Crystal record: Sn2GeSi (C222)

The starting structure is that of Sn (I4_1/amd), with 1/4 of the Sn replaced by Si and 1/4 of the Sn replaced by Ge in one ordered arrangement.

The geometry is from PBEsol (VASP, 500 eV cutoff) under symmetry constraints. Values from the machine-learned potential PET-MAD-S 1.6 and r2SCAN (VASP) follow a separate relaxation.

Computing times, on virtual CPUs of a shared Intel Xeon server
Method | k-points | One run
PBEsol (VASP) | 13×13×5 | 1.7 min on 1 CPU
r2SCAN (VASP) | 13×13×5 | 5.6 min on 2 CPUs
PET-MAD-S 1.6 | n/a | under 1 s on 1 CPU
One run is the wall time to compute the 4-atom cell from scratch, at fixed geometry with those k-points, plus any analysis of its bands, orbitals and charges, which differs between methods.

A machine-learned potential finds that this structure, once disturbed, distorts and gains at least 52 meV per atom. The Fermi velocity is from interpolated bands, which at times puts it 10 to 20% too low. The density of states is a broadened average over interpolated bands, and can be 20% or more from the value at the Fermi level itself.

Orthorhombic, C222 (No. 21), with a = 3.010 Å, b = 7.621 Å, c = 7.612 Å
Si 2b (0, 1/2, 0)
Ge 2d (0, 0, 1/2)
Sn 4k (1/4, 3/4, 0.242)

At 0 K, PET-MAD-S 1.6 finds it unstable, with imaginary vibration in a supercell of 16 atoms (down to 197i cm⁻¹). In PBEsol it is unstable against its elements.

Property | PBEsol | PET-MAD-S 1.6 | r2SCAN
Formation energy (eV/atom) | 0.187 | 0.383 | n/a
Volume per atom (Å³) | 21.83 | 22.60 | 22.34
Bulk modulus (GPa) | n/a | 64 | n/a
Density of states at E_F (states/eV per atom) | 0.42 | n/a | 0.40
Mean Fermi velocity (10⁵ m/s) | 11.0 | n/a | 11.4

It has no band gap in PBEsol.